Relaxed structures: ZrV2C2

In ZrV2C2, every Zr atom was replaced by Ti, Nb, Mo or Hf. Each began in the structure of ZrV2C2, and the atoms and the lattice relaxed within its symmetry.

ZrV2C2 (R-3m), relaxed in vdW-DF-cx (VASP):
{"group": "R-3m", "cell": {"a": 3.054, "c": 21.656}, "sites": [["C", "6c", 0, 0, 0.4027], ["V", "6c", 0, 0, 0.2178], ["Zr", "3a", 0, 0, 0]]}

ZrV2C2 (R-3m), relaxed in r2SCAN+rVV10+SOC (our DFT code):
{"group": "R-3m", "cell": {"a": 3.057, "c": 21.755}, "sites": [["C", "6c", 0, 0, 0.4028], ["V", "6c", 0, 0, 0.2181], ["Zr", "3a", 0, 0, 0]]}

ZrV2C2 (R-3m), relaxed in OFR2 (VASP):
{"group": "R-3m", "cell": {"a": 3.056, "c": 21.724}, "sites": [["C", "6c", 0, 0, 0.4028], ["V", "6c", 0, 0, 0.2178], ["Zr", "3a", 0, 0, 0]]}

ZrV2C2 (R-3m), relaxed in HSEsol (our DFT code):
{"group": "R-3m", "cell": {"a": 3.016, "c": 21.582}, "sites": [["C", "6c", 0, 0, 0.4032], ["V", "6c", 0, 0, 0.2176], ["Zr", "3a", 0, 0, 0]]}

ZrV2C2 (R-3m), relaxed in AM05 (SIESTA):
{"group": "R-3m", "cell": {"a": 3.044, "c": 21.636}, "sites": [["C", "6c", 0, 0, 0.4025], ["V", "6c", 0, 0, 0.2181], ["Zr", "3a", 0, 0, 0]]}

TiV2C2 (R-3m), relaxed in vdW-DF-cx (VASP):
{"group": "R-3m", "cell": {"a": 2.948, "c": 20.831}, "sites": [["C", "6c", 0, 0, 0.3964], ["Ti", "3a", 0, 0, 0], ["V", "6c", 0, 0, 0.2194]]}

TiV2C2 (R-3m), relaxed in r2SCAN+rVV10+SOC (our DFT code):
{"group": "R-3m", "cell": {"a": 2.951, "c": 20.885}, "sites": [["C", "6c", 0, 0, 0.3965], ["Ti", "3a", 0, 0, 0], ["V", "6c", 0, 0, 0.2197]]}

TiV2C2 (R-3m), relaxed in OFR2 (VASP):
{"group": "R-3m", "cell": {"a": 2.952, "c": 20.88}, "sites": [["C", "6c", 0, 0, 0.3965], ["Ti", "3a", 0, 0, 0], ["V", "6c", 0, 0, 0.2194]]}

NbV2C2 (R-3m), relaxed in vdW-DF-cx (VASP):
{"group": "R-3m", "cell": {"a": 3.02, "c": 21.003}, "sites": [["C", "6c", 0, 0, 0.3999], ["Nb", "3a", 0, 0, 0], ["V", "6c", 0, 0, 0.2189]]}

NbV2C2 (R-3m), relaxed in r2SCAN+rVV10+SOC (our DFT code):
{"group": "R-3m", "cell": {"a": 3.016, "c": 21.057}, "sites": [["C", "6c", 0, 0, 0.3995], ["Nb", "3a", 0, 0, 0], ["V", "6c", 0, 0, 0.2193]]}

NbV2C2 (R-3m), relaxed in AM05 (SIESTA):
{"group": "R-3m", "cell": {"a": 3.005, "c": 20.975}, "sites": [["C", "6c", 0, 0, 0.3992], ["Nb", "3a", 0, 0, 0], ["V", "6c", 0, 0, 0.2192]]}

MoV2C2 (R-3m), relaxed in vdW-DF-cx (VASP):
{"group": "R-3m", "cell": {"a": 2.977, "c": 20.697}, "sites": [["C", "6c", 0, 0, 0.398], ["Mo", "3a", 0, 0, 0], ["V", "6c", 0, 0, 0.2195]]}

MoV2C2 (R-3m), relaxed in r2SCAN+rVV10+SOC (our DFT code):
{"group": "R-3m", "cell": {"a": 2.98, "c": 20.766}, "sites": [["C", "6c", 0, 0, 0.3983], ["Mo", "3a", 0, 0, 0], ["V", "6c", 0, 0, 0.2201]]}

MoV2C2 (R-3m), relaxed in OFR2 (VASP):
{"group": "R-3m", "cell": {"a": 2.982, "c": 20.765}, "sites": [["C", "6c", 0, 0, 0.3983], ["Mo", "3a", 0, 0, 0], ["V", "6c", 0, 0, 0.2196]]}

MoV2C2 (R-3m), relaxed in AM05 (SIESTA):
{"group": "R-3m", "cell": {"a": 2.967, "c": 20.715}, "sites": [["C", "6c", 0, 0, 0.3979], ["Mo", "3a", 0, 0, 0], ["V", "6c", 0, 0, 0.2198]]}

HfV2C2 (R-3m), relaxed in vdW-DF-cx (VASP):
{"group": "R-3m", "cell": {"a": 3.042, "c": 21.446}, "sites": [["C", "6c", 0, 0, 0.401], ["Hf", "3a", 0, 0, 0], ["V", "6c", 0, 0, 0.218]]}

HfV2C2 (R-3m), relaxed in r2SCAN+rVV10+SOC (our DFT code):
{"group": "R-3m", "cell": {"a": 3.042, "c": 21.502}, "sites": [["C", "6c", 0, 0, 0.4009], ["Hf", "3a", 0, 0, 0], ["V", "6c", 0, 0, 0.2184]]}

HfV2C2 (R-3m), relaxed in OFR2 (VASP):
{"group": "R-3m", "cell": {"a": 3.042, "c": 21.493}, "sites": [["C", "6c", 0, 0, 0.4009], ["Hf", "3a", 0, 0, 0], ["V", "6c", 0, 0, 0.2181]]}

HfV2C2 (R-3m), relaxed in HSEsol (our DFT code):
{"group": "R-3m", "cell": {"a": 3.008, "c": 21.371}, "sites": [["C", "6c", 0, 0, 0.4017], ["Hf", "3a", 0, 0, 0], ["V", "6c", 0, 0, 0.2177]]}

MoV2C2 (R-3m), held on the lattice of ZrV2C2, relaxed in r2SCAN (our DFT code):
{"group": "R-3m", "cell": {"a": 3.064, "c": 21.799}, "sites": [["C", "6c", 0, 0, 0.397], ["Mo", "3a", 0, 0, 0], ["V", "6c", 0, 0, 0.2242]]}

MoV2C2 (R-3m), held on the lattice of ZrV2C2, relaxed in PBEsol (our DFT code):
{"group": "R-3m", "cell": {"a": 3.042, "c": 21.628}, "sites": [["C", "6c", 0, 0, 0.3966], ["Mo", "3a", 0, 0, 0], ["V", "6c", 0, 0, 0.2239]]}

MoV2C2 (R-3m), held on the lattice of ZrV2C2, relaxed in vdW-DF-cx (VASP):
{"group": "R-3m", "cell": {"a": 3.054, "c": 21.656}, "sites": [["C", "6c", 0, 0, 0.3966], ["Mo", "3a", 0, 0, 0], ["V", "6c", 0, 0, 0.2233]]}

MoV2C2 (R-3m), held on the lattice of ZrV2C2, relaxed in r2SCAN+rVV10+SOC (our DFT code):
{"group": "R-3m", "cell": {"a": 3.057, "c": 21.755}, "sites": [["C", "6c", 0, 0, 0.397], ["Mo", "3a", 0, 0, 0], ["V", "6c", 0, 0, 0.2238]]}

MoV2C2 (R-3m), held on the lattice of ZrV2C2, relaxed in OFR2 (VASP):
{"group": "R-3m", "cell": {"a": 3.056, "c": 21.725}, "sites": [["C", "6c", 0, 0, 0.3971], ["Mo", "3a", 0, 0, 0], ["V", "6c", 0, 0, 0.2233]]}

MoV2C2 (R-3m), held on the lattice of ZrV2C2, relaxed in HSE06 (our DFT code):
{"group": "R-3m", "cell": {"a": 3.037, "c": 21.692}, "sites": [["C", "6c", 0, 0, 0.3973], ["Mo", "3a", 0, 0, 0], ["V", "6c", 0, 0, 0.2241]]}

MoV2C2 (R-3m), held on the lattice of ZrV2C2, relaxed in AM05 (SIESTA):
{"group": "R-3m", "cell": {"a": 3.044, "c": 21.636}, "sites": [["C", "6c", 0, 0, 0.3965], ["Mo", "3a", 0, 0, 0], ["V", "6c", 0, 0, 0.2235]]}
